FeSb2O4 (P42/mbc)

The starting structure is Materials Project mp-22265.

Method
VASP relaxed the atoms and the lattice in PBE+U, with PBE PAW potentials (O, Fe_pv, Sb), a 520 eV cutoff, Gaussian smearing of 0.05 eV, U = 5.3 eV on Fe d and 3×3×4 k-points along the computed cell's own vectors. r2SCAN was run once at that geometry, with no U, from the same starting spins. The spins are collinear and spin–orbit coupling is left out, so no moment has an orbital part. An atom's moment is the part within a sphere round it, so the atoms' moments needn't add up to the cell's. In a test, such moments on V to Ni lay typically 0.2 to 0.4 μB from measured ordered moments. In a test, a search of spin orders like the one below ended with antiparallel spins for three in four known antiferromagnets, and with parallel ones for seven in eight ferromagnets.

Computing times, on virtual CPUs of a shared server
Method | k-points | Work | Runs | Total CPU time
PBE+U (VASP) | 3×3×4 | 1 cell of 28 atoms, relaxed | 7 | 3.2 h
r2SCAN (VASP) | 3×3×4 | 1 cell of 28 atoms, fixed geometry | 1 | 65 min
A total includes any relaxation, mostly from another method's geometry, and further runs for band edges, spin states, other properties or references, whose cells and meshes can differ.

The PBE+U formation energy is against the pure elements, each relaxed by the same method but with no U on Fe. It includes the fitted corrections of Wang et al. (2021) that the Materials Project uses: −0.687 eV for each O and −2.256 eV for each Fe. In a test on known compounds, such values lay typically 0.05 eV per atom from measured enthalpies, and over 0.18 in one case of ten. It doesn't show whether the crystal is stable against other compounds.

Structure
The crystal is tetragonal (P42/mbc). Its 28-atom cell in fractional coordinates:
a, b, c = 8.793, 8.793, 6.045 Å; α, β, γ = 90°, 90°, 90°
O 0.3208 0.6792 0.5
O 0.1792 0.1792 0
O 0.8208 0.8208 0.5
O 0.3208 0.6792 0
O 0.1792 0.1792 0.5
O 0.8208 0.8208 0
O 0.6792 0.3208 0
O 0.6792 0.3208 0.5
O 0.8994 0.1388 0.25
O 0.6388 0.6006 0.75
O 0.3994 0.3612 0.25
O 0.8612 0.1006 0.75
O 0.1006 0.8612 0.25
O 0.3612 0.3994 0.75
O 0.6006 0.6388 0.25
O 0.1388 0.8994 0.75
Fe 0 0 0.5
Fe 0.5 0.5 0
Fe 0.5 0.5 0.5
Fe 0 0 0
Sb 0.8223 0.6672 0.25
Sb 0.1672 0.6777 0.75
Sb 0.3223 0.8328 0.25
Sb 0.3328 0.1777 0.75
Sb 0.1777 0.3328 0.25
Sb 0.8328 0.3223 0.75
Sb 0.6777 0.1672 0.25
Sb 0.6672 0.8223 0.75

Spin moments in μB, in the same order of atoms:
PBE+U: −0.01 −0.01 0.01 0.01 0.01 −0.01 0.01 −0.01 0.00 0.00 0.00 0.00 0.00 0.00 0.00 0.00 3.74 3.74 −3.74 −3.74 0.00 0.00 0.00 0.00 0.00 0.00 0.00 0.00
r2SCAN: −0.02 −0.02 0.02 0.02 0.02 −0.02 0.02 −0.02 0.00 0.00 0.00 0.00 0.00 0.00 0.00 0.00 3.64 3.64 −3.64 −3.64 0.00 0.00 0.00 0.00 0.00 0.00 0.00 0.00

Results
Net spin moment of the 28-atom cell: PBE+U gives 0.00 μB, r2SCAN gives 0.00 μB
Formation energy: PBE+U gives −1.712 eV/atom
Volume: PBE+U gives 16.69 Å³ per atom

In PBE+U the state given has antiparallel spins that cancel, and a gap at the computed k-points. Its spins started with sizes of 5 μB on Fe. The crystal was first relaxed from a start with parallel spins, and two other patterns of signs were then tried at that geometry. The lower lay 8 meV per atom of Fe below the first state, so it was relaxed in its turn and is the one given. The first had parallel spins, with a net moment of 16.00 μB for this cell. So small a difference leaves the true order open. The relaxation kept the symmetry of the atoms and their starting spins. Any distortions of under 0.02 Å were then averaged out. The crystal started in the space group C2 and ended in P42/mbc. That change may belong to this one state at 0 K, and need not be seen in a sample.

Experiment
The measured lattice constant a is 8.59621 Å at 300 K (de Laune et al., 2017; the middle of 5 reports), while PBE+U gives 8.793 Å. The measured lattice constant c is 5.917 Å (quoted by Sejkora et al., 2007; the middle of 5 reports), while PBE+U gives 6.045 Å. The measured ordered moment of Fe is 3.8 μB at 4 K (Gonzalo et al., 1966; it includes the orbital moment), while PBE+U gives 3.74 μB.